Relaxed structures: GaAlPSb

The Al and Ga atoms of GaAlPSb were arranged in different patterns on the sites that they share. All patterns used one cell of 16 atoms with 8 of these sites, and the atoms and the lattice relaxed.

GaAlPSb (P2221), relaxed in r2SCAN:
{"group": "P222_1", "cell": {"a": 5.794, "b": 5.83, "c": 5.801}, "sites": [["Al", "2c", 0, 0.2183, 0.25], ["Ga", "2d", 0.5, 0.2281, 0.75], ["P", "2a", 0.2526, 0, 0], ["Sb", "2b", 0.2462, 0.5, 0.5]]}

GaAlPSb (I-4m2), relaxed in PBEsol:
{"group": "I-4m2", "cell": {"a": 8.178, "c": 11.617}, "sites": [["Al", "8i", 0, 0.2517, 0.6097], ["Ga", "8i", 0, 0.2485, 0.113], ["P", "8g", 0.2484, 0.2484, 0], ["Sb", "2c", 0, 0.5, 0.25], ["Sb", "2d", 0, 0.5, 0.75], ["Sb", "4e", 0, 0, 0.2518]]}

GaAlPSb (Pm), relaxed in r2SCAN:
{"group": "Pm", "cell": {"a": 7.125, "b": 4.101, "c": 7.126, "beta": 109.75}, "sites": [["Al", "1a", 0.9836, 0, 0.0136], ["Al", "1b", 0.0157, 0.5, 0.4856], ["Ga", "1a", 0.4901, 0, 0.5124], ["Ga", "1b", 0.5116, 0.5, 0.9866], ["P", "1b", 0.3771, 0.5, 0.6249], ["P", "1b", 0.8739, 0.5, 0.1245], ["Sb", "1a", 0.3736, 0, 0.1239], ["Sb", "1a", 0.8775, 0, 0.6255]]}

GaAlPSb (Pm), relaxed in PBEsol:
{"group": "Pm", "cell": {"a": 7.103, "b": 4.089, "c": 7.104, "beta": 109.73}, "sites": [["Al", "1a", 0.9829, 0, 0.0137], ["Al", "1b", 0.0166, 0.5, 0.4853], ["Ga", "1a", 0.4902, 0, 0.5127], ["Ga", "1b", 0.5112, 0.5, 0.9865], ["P", "1b", 0.3781, 0.5, 0.6252], ["P", "1b", 0.8729, 0.5, 0.1242], ["Sb", "1a", 0.3732, 0, 0.1241], ["Sb", "1a", 0.8779, 0, 0.6252]]}
